Relaxed structures: SiSn

The amount of Bi in SiSn was varied, by putting it in place of one Sn atom (site 4 of 5) in cells of 40 and 10 atoms. In each cell the atoms and the lattice relaxed.

SiSn (R3m), relaxed in PBE (VASP):
{"group": "R3m", "cell": {"a": 4.273, "c": 52.913}, "sites": [["Si", "3a", 0, 0, 0.1552], ["Si", "3a", 0, 0, 0.2999], ["Si", "3a", 0, 0, 0.5006], ["Si", "3a", 0, 0, 0.5454], ["Si", "3a", 0, 0, 0.6997], ["Sn", "3a", 0, 0, 0.1057], ["Sn", "3a", 0, 0, 0.3496], ["Sn", "3a", 0, 0, 0.7489], ["Sn", "3a", 0, 0, 0.8954], ["Sn", "3a", 0, 0, 0.9498]]}

Bi substituting for Sn (site 4 of 5) in SiSn (R3m), 5% Bi, relaxed in PBE (VASP):
{"group": "R3m", "cell": {"a": 8.569, "c": 53.028}, "sites": [["Bi", "3a", 0, 0, 0.7496], ["Si", "3a", 0, 0, 0.1558], ["Si", "3a", 0, 0, 0.2998], ["Si", "3a", 0, 0, 0.501], ["Si", "3a", 0, 0, 0.5456], ["Si", "3a", 0, 0, 0.6981], ["Si", "9b", 0.0005, 0.5002, 0.1559], ["Si", "9b", 0.1667, 0.3335, 0.8786], ["Si", "9b", 0.1668, 0.3336, 0.6329], ["Si", "9b", 0.1669, 0.3338, 0.0327], ["Si", "9b", 0.167, 0.334, 0.834], ["Sn", "3a", 0, 0, 0.1064], ["Sn", "3a", 0, 0, 0.3493], ["Sn", "3a", 0, 0, 0.8951], ["Sn", "3a", 0, 0, 0.9494], ["Sn", "9b", 0.0003, 0.5002, 0.9497], ["Sn", "9b", 0.0005, 0.5002, 0.8953], ["Sn", "9b", 0.0059, 0.503, 0.7486], ["Sn", "9b", 0.0164, 0.5082, 0.1065], ["Sn", "9b", 0.1678, 0.3357, 0.6824]]}

Bi substituting for Sn (site 4 of 5) in SiSn (R3m), 20% Bi, relaxed in PBE (VASP):
10
Lattice="-4.2562 0 0 2.1281 -3.686 0 2.1281 1.2287 18.3386" pbc="T T T"
Si 0 -2.457 1.949
Sn 0 0 2.838
Sn 0 0 5.724
Si -2.128 -1.229 6.625
Si -2.128 -1.229 8.993
Si 0 -2.457 9.635
Sn 0 -2.457 12.263
Bi 0 0 13.823
Si 0 0 16.772
Sn 2.128 -1.229 17.656
